Monoclinic Hf2TiTaO8 from first principles

Hf2TiTaO8 was modelled from Hf2TiVO8 (P2; itself made from TiO2 by substitution) by replacing V by Ta.

PBEsol: plane-wave DFT (VASP), gave the structure
SevenNet-l3i5: machine-learned potential, relaxed for itself
r2SCAN: meta-GGA DFT (VASP), at the PBEsol geometry

Computing times, on virtual CPUs of a shared server
Method | k-points | One run
PBEsol (VASP) | 6×6×6 | 3.4 min on 6 CPUs
r2SCAN (VASP) | 6×6×6 | 3.9 min on 12 CPUs
SevenNet-l3i5 | n/a | under 1 s on 1 CPU
One run is the wall time to compute the 12-atom cell from scratch, at fixed geometry with those k-points, plus any analysis of its bands, orbitals and charges, which differs between methods.

The spins were started parallel, and another order may lie lower. A review of the runs doubts the volume per atom and bulk modulus from SevenNet-l3i5, as this method may have relaxed the cell to another structure than the given one.

The crystal is monoclinic (P2). Its primitive cell in POSCAR format:
Hf2TiTaO8
1.0
4.9705 0 0.2866
0 5.1002 0
0.3176 0 5.0555
O Ti Ta Hf
8 1 1 2
Direct
0.7552 0.5508 0.7271
0.2494 0.9462 0.6642
0.7506 0.9462 0.3358
0.2448 0.5508 0.2729
0.7562 0.4561 0.2273
0.2225 0.0579 0.1667
0.7775 0.0579 0.8333
0.2438 0.4561 0.7727
0.5 0.2833 0
0.5 0.6908 0.5
0 0.7682 0
0 0.2356 0.5

At 0 K, SevenNet-l3i5 finds no imaginary vibration in a supercell of 48 atoms.

Property | Method and value
Band gap (eV) | PBEsol gives 0.00, r2SCAN gives 0.29
Formation energy (eV/atom) | PBEsol gives −3.258
Spin moment per atom (μB) | PBEsol gives 0.08, r2SCAN gives 0.08
Volume per atom (Å³) | PBEsol gives 10.64, SevenNet-l3i5 gives 11.92
Bulk modulus (GPa) | SevenNet-l3i5 gives 167

It has no band gap in PBEsol, and the states at the Fermi level are mainly Ti d and Ta d.